Crystal record: Y3Pt2CuAl3 (P-62m)

Y3Pt2CuAl3 was modelled from Y3Ni2CuAl3 (P-62m) by replacing Ni by Pt.

Our DFT code relaxed the cell in r2SCAN, with our DFT code's soft PAW datasets, plane waves to 500 eV, Gaussian smearing of 0.1 eV. A copy was also relaxed with PBEsol (our DFT code).

Computing times, on virtual CPUs of a shared AMD EPYC server
Method | k-points | One run
r2SCAN (our DFT code) | 5×5×8 | 68 s on 1 CPU
PBEsol (our DFT code) | 5×5×8 | 42 s on 1 CPU
TM (VASP) | 5×5×8 | not given
r2SCAN+rVV10 (our DFT code) | 5×5×8 | 45 s on 1 CPU
HSE06 (our DFT code) | 5×5×8 | 90 s on 6 CPUs
HISS (our DFT code) | 5×5×8 | 2 min on 6 CPUs
One run is the wall time to compute the 9-atom cell from scratch, at fixed geometry with those k-points, plus any analysis of its bands, orbitals and charges, which differs between methods.

The resistivity is only the part that phonons cause in a perfect, ordered crystal, by the Boltzmann equation with harmonic phonons and no thermal expansion. In tests, half of 74 compounds measured 1.1 to 2 times r2SCAN's value, or 1.2 to 2.1 times PBEsol's, in part from their defects. A quarter measured more, carbides often several times as much, and a few about a third less than was computed. Spin-orbit coupling is left out, and can matter with Pt: in tests with Ta, W, Re, Ir and Pt, leaving it out put the resistivity 4 to 36% low. The mean over directions is the inverse of the mean conductivity, and is near a polycrystal's value.

data_Y3Pt2CuAl3
_symmetry_space_group_name_H-M 'P-62m'
_symmetry_Int_Tables_number 189
_cell_length_a 7.187
_cell_length_b 7.187
_cell_length_c 3.909
_cell_angle_alpha 90
_cell_angle_beta 90
_cell_angle_gamma 120
loop_
_atom_site_label
_atom_site_fract_x
_atom_site_fract_y
_atom_site_fract_z
Al1 0 0.2363 0.5
Pt1 0.3333 0.6667 0.5
Cu1 0 0 0
Y1 0 0.5863 0

Method | Formation energy (eV/atom) | Volume per atom (Å³) | Resistivity from phonons at 300 K (mean over directions), in μΩ cm | Bulk modulus (GPa)
r2SCAN | −0.977 | 19.42 | 25.9 | n/a
PBEsol | −0.905 | 18.99 | 27.4 | 110

It has no band gap in r2SCAN. It has none in HSE06 or HISS either.

At 0 K, r2SCAN finds no imaginary vibration in a supercell of 144 atoms.